Relaxed structures: FeNbSe4

One point defect at a time was put into FeNbSe4: Fe vacancy; Se vacancy (next to 3 Nb). The perfect cell has 24 atoms. Its lattice was held, and the atoms relaxed.

FeNbSe4 (P-6m2), spin-polarized, relaxed in PBE+D3(BJ) (VASP):
{"group": "P-6m2", "cell": {"a": 3.365, "c": 12.004}, "sites": [["Fe", "1c", "1/3", "2/3", 0], ["Nb", "1b", 0, 0, 0.5], ["Se", "2g", 0, 0, 0.1194], ["Se", "2h", "1/3", "2/3", 0.3582]]}

A neutral Fe vacancy in FeNbSe4 (P-6m2), 24-atom cell, relaxed in PBE+D3(BJ) (VASP) (doubtful):
{"group": "P-6m2", "cell": {"a": 6.729, "c": 12.004}, "sites": [["Fe", "3j", 0.0523, 0.5262, 0], ["Nb", "1d", "1/3", "2/3", 0.5], ["Nb", "3k", 0.3337, 0.1669, 0.5], ["Se", "2g", 0, 0, 0.358], ["Se", "2h", "1/3", "2/3", 0.1341], ["Se", "6n", 0.3291, 0.1645, 0.0977], ["Se", "6n", 0.5002, 0.0005, 0.3578]]}

A neutral Se vacancy (next to 3 Nb) in FeNbSe4 (P-6m2), 24-atom cell, spin-polarized, relaxed in PBE+D3(BJ) (VASP):
{"group": "P3m1", "cell": {"a": 6.729, "c": 12.004}, "sites": [["Fe", "1a", 0, 0, 0.0002], ["Fe", "3d", 0.5009, 0.0018, 0.9995], ["Nb", "1b", "1/3", "2/3", 0.5028], ["Nb", "3d", 0.3615, 0.1807, 0.5027], ["Se", "1a", 0, 0, 0.6202], ["Se", "1b", "1/3", "2/3", 0.1178], ["Se", "1b", "1/3", "2/3", 0.8818], ["Se", "3d", 0.0032, 0.5016, 0.357], ["Se", "3d", 0.331, 0.1655, 0.8804], ["Se", "3d", 0.3332, 0.1666, 0.1189], ["Se", "3d", 0.5004, 0.0008, 0.6478]]}
